Relaxed structures: VNi2Si3

One point defect at a time was put into VNi2Si3: Ni vacancy (next to 5 Si and 3 V); Si-on-Ni antisite (next to 5 Si and 3 V). The perfect cell has 24 atoms. Its lattice was held, and the atoms relaxed.

VNi2Si3 (R3m), relaxed in r2SCAN+rVV10:
{"group": "R3m", "cell": {"a": 3.758, "c": 19.287}, "sites": [["Ni", "3a", 0, 0, 0.5032], ["Ni", "3a", 0, 0, 0.9973], ["Si", "3a", 0, 0, 0.1218], ["Si", "3a", 0, 0, 0.625], ["Si", "3a", 0, 0, 0.8769], ["V", "3a", 0, 0, 0.3759]]}

A neutral Ni vacancy (next to 5 Si and 3 V) in VNi2Si3 (R3m), 24-atom cell, relaxed in r2SCAN:
{"group": "R3m", "cell": {"a": 7.531, "c": 19.32}, "sites": [["Ni", "3a", 0, 0, 0.5013], ["Ni", "9b", 0.0012, 0.5006, 0.9973], ["Ni", "9b", 0.0055, 0.5027, 0.5033], ["Si", "3a", 0, 0, 0.1232], ["Si", "3a", 0, 0, 0.6277], ["Si", "3a", 0, 0, 0.886], ["Si", "9b", 0.0043, 0.5021, 0.6254], ["Si", "9b", 0.1684, 0.3367, 0.2101], ["Si", "9b", 0.1685, 0.337, 0.4534], ["V", "3a", 0, 0, 0.3763], ["V", "9b", 0.1884, 0.3769, 0.7065]]}

A neutral Ni vacancy (next to 5 Si and 3 V) in VNi2Si3 (R3m), 24-atom cell, relaxed in PBEsol:
{"group": "R3m", "cell": {"a": 7.52, "c": 19.265}, "sites": [["Ni", "3a", 0, 0, 0.4985], ["Ni", "9b", 0.1674, 0.3348, 0.3359], ["Ni", "9b", 0.1695, 0.3389, 0.8303], ["Si", "3a", 0, 0, 0.1134], ["Si", "3a", 0, 0, 0.3711], ["Si", "3a", 0, 0, 0.8769], ["Si", "9b", 0.0034, 0.5017, 0.1234], ["Si", "9b", 0.0042, 0.5021, 0.8807], ["Si", "9b", 0.1691, 0.3382, 0.7075], ["V", "3a", 0, 0, 0.6237], ["V", "9b", 0.0434, 0.5217, 0.6269]]}

A neutral Ni vacancy (next to 5 Si and 3 V) in VNi2Si3 (R3m), 24-atom cell, relaxed in r2SCAN+rVV10:
{"group": "R3m", "cell": {"a": 7.516, "c": 19.287}, "sites": [["Ni", "3a", 0, 0, 0.4987], ["Ni", "9b", 0.1673, 0.3345, 0.336], ["Ni", "9b", 0.1694, 0.3389, 0.8301], ["Si", "3a", 0, 0, 0.1138], ["Si", "3a", 0, 0, 0.3722], ["Si", "3a", 0, 0, 0.8766], ["Si", "9b", 0.0034, 0.5017, 0.1232], ["Si", "9b", 0.0039, 0.5019, 0.88], ["Si", "9b", 0.1688, 0.3377, 0.708], ["V", "3a", 0, 0, 0.6237], ["V", "9b", 0.0437, 0.5218, 0.6269]]}

A neutral Si-on-Ni antisite (next to 5 Si and 3 V) in VNi2Si3 (R3m), 24-atom cell, relaxed in r2SCAN:
{"group": "R3m", "cell": {"a": 7.531, "c": 19.32}, "sites": [["Ni", "3a", 0, 0, 0.5072], ["Ni", "9b", 0.1675, 0.335, 0.3341], ["Ni", "9b", 0.1707, 0.3414, 0.8376], ["Si", "3a", 0, 0, 0.125], ["Si", "3a", 0, 0, 0.6308], ["Si", "3a", 0, 0, 0.8552], ["Si", "3a", 0, 0, 0.9723], ["Si", "9b", 0.0036, 0.5018, 0.1234], ["Si", "9b", 0.1683, 0.3367, 0.2128], ["Si", "9b", 0.1772, 0.3543, 0.9594], ["V", "3a", 0, 0, 0.3804], ["V", "9b", 0.1828, 0.3657, 0.7091]]}

A neutral Si-on-Ni antisite (next to 5 Si and 3 V) in VNi2Si3 (R3m), 24-atom cell, relaxed in PBEsol:
{"group": "R3m", "cell": {"a": 7.52, "c": 19.265}, "sites": [["Ni", "3a", 0, 0, 0.4933], ["Ni", "9b", 0.0017, 0.5008, 0.9995], ["Ni", "9b", 0.0074, 0.5037, 0.4957], ["Si", "3a", 0, 0, 0.025], ["Si", "3a", 0, 0, 0.1432], ["Si", "3a", 0, 0, 0.3689], ["Si", "3a", 0, 0, 0.8763], ["Si", "9b", 0.0036, 0.5018, 0.1209], ["Si", "9b", 0.0204, 0.5102, 0.3737], ["Si", "9b", 0.1682, 0.3365, 0.2107], ["V", "3a", 0, 0, 0.6199], ["V", "9b", 0.028, 0.514, 0.6239]]}

A neutral Si-on-Ni antisite (next to 5 Si and 3 V) in VNi2Si3 (R3m), 24-atom cell, relaxed in r2SCAN+rVV10:
{"group": "R3m", "cell": {"a": 7.516, "c": 19.287}, "sites": [["Ni", "3a", 0, 0, 0.4928], ["Ni", "9b", 0.0017, 0.5009, 0.9992], ["Ni", "9b", 0.0079, 0.504, 0.4958], ["Si", "3a", 0, 0, 0.0275], ["Si", "3a", 0, 0, 0.1447], ["Si", "3a", 0, 0, 0.3692], ["Si", "3a", 0, 0, 0.875], ["Si", "9b", 0.0034, 0.5017, 0.1205], ["Si", "9b", 0.021, 0.5105, 0.374], ["Si", "9b", 0.1685, 0.337, 0.2099], ["V", "3a", 0, 0, 0.6196], ["V", "9b", 0.0321, 0.516, 0.6242]]}
